Computed properties of IrRh2Al4 (Cmmm)

The starting structure is a calculated one from the Alexandria database (agm006023998).

How was it computed?
The geometry is from r2SCAN (our DFT code, 500 eV cutoff) under symmetry constraints. Values from the hybrid HSE06 (our DFT code), PBEsol (our DFT code) and the machine-learned potential MACE-MPA-0 follow a separate relaxation.

Computing times, on virtual CPUs of a shared AMD EPYC server
Method | k-points | One run
r2SCAN (our DFT code) | 9×9×10 | 63 s on 1 CPU
PBEsol (our DFT code) | 9×9×10 | 42 s on 1 CPU
OFR2 (VASP) | 9×9×10 | not given
SCAN (GPAW) | 9×9×10 | not given
HSE06 (our DFT code) | 7×7×8 | 44 s on 4 CPUs
MACE-MPA-0 | n/a | under 1 s on 1 CPU
PBEsol+DMFT (w2dynamics) | 10×8×8 | not given
One run is the wall time to compute the 7-atom cell from scratch, at fixed geometry with those k-points, plus any analysis of its bands, orbitals and charges, which differs between methods. DMFT's k-points and times are for primitive cells, which can have fewer atoms, and one run covers its bands and all the iterations of its loop.

HSE06 tends to make a metal's bands too wide and its moments too large, so a GGA is often nearer to measurement. The density of states is a broadened average over interpolated bands, and can be 20% or more from the value at the Fermi level itself.

Where are the atoms?
Orthorhombic, Cmmm (No. 65), with a = 5.774 Å, b = 8.468 Å, c = 4.214 Å
Al 4f (1/4, 1/4, 1/2), 4g (0.232, 0, 0)
Rh 4i (0, 0.258, 0)
Ir 2c (0, 1/2, 1/2)

What is known of its stability?
At 0 K, PBEsol finds no imaginary vibration at the zone centre.

What does the calculation predict?
Property | r2SCAN | HSE06 | PBEsol | MACE-MPA-0
Formation energy (eV/atom) | −0.970 | −1.100 | −0.882 | −0.921
Volume per atom (Å³) | 14.72 | 14.61 | 14.64 | 15.04
Bulk modulus (GPa) | 184 | 186 | 182 | 176
Density of states within 0.4 eV of E_F (states/eV per atom) | 0.35 | 0.29 | 0.37 | n/a
Shear modulus (GPa) | 90 | 84 | 87 | 92
Debye temperature from elasticity (K) | 450 | 436 | 442 | 455

It has no band gap in r2SCAN. It has none in HSE06 either. Dynamical mean-field theory (PBEsol+DMFT in w2dynamics; U = 4.5 eV and J = 0.67 eV on Rh d) describes the paramagnet at 600 K. Such results depend on U and J. The paramagnet is a Fermi liquid. It has a mass enhancement of 1.0 and no large unscreened d moment.